Relaxed structures: BeS

Hydrostatic pressure was applied to BeS. The atoms and the lattice relaxed at each pressure.

BeS (P63mc), relaxed in mBEEF (VASP):
{"group": "P6_3mc", "cell": {"a": 3.429, "c": 5.648}, "sites": [["Be", "2b", "1/3", "2/3", 0], ["S", "2b", "1/3", "2/3", 0.3741]]}

BeS (P63mc), at 4 GPa, relaxed in r2SCAN (VASP):
{"group": "P6_3mc", "cell": {"a": 3.392, "c": 5.597}, "sites": [["Be", "2b", "1/3", "2/3", 0.0002], ["S", "2b", "1/3", "2/3", 0.3739]]}

BeS (P63mc), at 4 GPa, relaxed in PBEsol (Quantum ESPRESSO):
{"group": "P6_3mc", "cell": {"a": 3.367, "c": 5.555}, "sites": [["Be", "2b", "1/3", "2/3", 0.0003], ["S", "2b", "1/3", "2/3", 0.3738]]}

BeS (P63mc), at 4 GPa, relaxed in LDA (GPAW):
{"group": "P6_3mc", "cell": {"a": 3.345, "c": 5.524}, "sites": [["Be", "2b", "1/3", "2/3", 0.0003], ["S", "2b", "1/3", "2/3", 0.3738]]}

BeS (P63mc), at 4 GPa, relaxed in mBEEF (VASP):
{"group": "P6_3mc", "cell": {"a": 3.385, "c": 5.58}, "sites": [["Be", "2b", "1/3", "2/3", 0.0001], ["S", "2b", "1/3", "2/3", 0.374]]}

BeS (P63mc), at 8 GPa, relaxed in r2SCAN (VASP):
{"group": "P6_3mc", "cell": {"a": 3.353, "c": 5.537}, "sites": [["Be", "2b", "1/3", "2/3", 0.0004], ["S", "2b", "1/3", "2/3", 0.3737]]}

BeS (P63mc), at 8 GPa, relaxed in PBEsol (Quantum ESPRESSO):
{"group": "P6_3mc", "cell": {"a": 3.328, "c": 5.497}, "sites": [["Be", "2b", "1/3", "2/3", 0.0004], ["S", "2b", "1/3", "2/3", 0.3737]]}

BeS (P63mc), at 8 GPa, relaxed in LDA (GPAW):
{"group": "P6_3mc", "cell": {"a": 3.308, "c": 5.468}, "sites": [["Be", "2b", "1/3", "2/3", 0.0005], ["S", "2b", "1/3", "2/3", 0.3736]]}

BeS (P63mc), at 8 GPa, relaxed in mBEEF (VASP):
{"group": "P6_3mc", "cell": {"a": 3.346, "c": 5.521}, "sites": [["Be", "2b", "1/3", "2/3", 0.0002], ["S", "2b", "1/3", "2/3", 0.3739]]}

BeS (P63mc), at 16 GPa, relaxed in r2SCAN (VASP):
{"group": "P6_3mc", "cell": {"a": 3.287, "c": 5.436}, "sites": [["Be", "2b", "1/3", "2/3", 0.0006], ["S", "2b", "1/3", "2/3", 0.3735]]}

BeS (P63mc), at 16 GPa, relaxed in PBEsol (Quantum ESPRESSO):
{"group": "P6_3mc", "cell": {"a": 3.263, "c": 5.399}, "sites": [["Be", "2b", "1/3", "2/3", 0.0007], ["S", "2b", "1/3", "2/3", 0.3734]]}

BeS (P63mc), at 16 GPa, relaxed in LDA (GPAW):
{"group": "P6_3mc", "cell": {"a": 3.246, "c": 5.375}, "sites": [["Be", "2b", "1/3", "2/3", 0.0007], ["S", "2b", "1/3", "2/3", 0.3734]]}

BeS (P63mc), at 16 GPa, relaxed in mBEEF (VASP):
{"group": "P6_3mc", "cell": {"a": 3.281, "c": 5.422}, "sites": [["Be", "2b", "1/3", "2/3", 0.0005], ["S", "2b", "1/3", "2/3", 0.3736]]}
